Computed properties of Cs4RbKSb2 (P-62m)

Cs4RbKSb2 was built from Cs4RbKBi2 (P-6m2) by rearranging the K and Rb atoms into a pattern of space group P-62m, then replacing Bi by Sb.

The geometry is from HSE06 (VASP, 450 eV cutoff) under symmetry constraints. Values from r2SCAN (VASP), the machine-learned potential PET-OMat-S and PBEsol (VASP) follow a separate relaxation.

Computing times, on virtual CPUs of a shared AMD EPYC server
Method | k-points | One run
HSE06 (VASP) | 2×2×1 | 19 min on 16 CPUs
PBEsol (VASP) | 4×4×3 | 4.7 min on 8 CPUs
r2SCAN (VASP) | 4×4×3 | 7.1 min on 16 CPUs
PET-OMat-S | n/a | under 1 s on 1 CPU
One run is the wall time to compute the 24-atom cell from scratch, at fixed geometry with those k-points, plus any analysis of its bands, orbitals and charges, which differs between methods. Semilocal runs correct the energies, forces and stresses of HSE06 (VASP) for a coarse k-mesh, and a single run's time leaves them out.

Spin-orbit coupling is left out of the properties listed below, though the crystal holds Sb. The HSE06 k-mesh is coarse, which can put its gap about 0.1 eV off.

data_Cs4RbKSb2
_symmetry_space_group_name_H-M 'P-62m'
_symmetry_Int_Tables_number 189
_cell_length_a 11.029
_cell_length_b 11.029
_cell_length_c 11.985
_cell_angle_alpha 90
_cell_angle_beta 90
_cell_angle_gamma 120
loop_
_atom_site_label
_atom_site_fract_x
_atom_site_fract_y
_atom_site_fract_z
K1 0.3333 0.6667 0.5
Rb1 0 0 0.5
Rb2 0.3333 0.6667 0
K2 0 0 0
Cs1 0 0.6659 0.3339
Cs2 0 0.3323 0.1661
Sb1 0 0.6725 0
Sb2 0 0.3389 0.5

Property | HSE06 | r2SCAN | PET-OMat-S | PBEsol
Band gap (eV) | 0.67 | 0.50 | n/a | 0.22
Formation energy (eV/atom) | −0.440 | −0.546 | −0.392 | −0.409
Volume per atom (Å³) | 52.61 | 52.31 | 54.00 | 49.67
Bulk modulus (GPa) | n/a | n/a | 9 | n/a
Harmonic-mean electron mass (m_e) | n/a | 0.197 | n/a | n/a
Harmonic-mean hole mass (m_e) | n/a | 1.36 | n/a | n/a

In HSE06 the gap is indirect; the valence edge is mainly Sb p; the conduction edge is mainly Sb s and Cs s.

At 0 K, PET-OMat-S finds no imaginary vibration at the zone centre.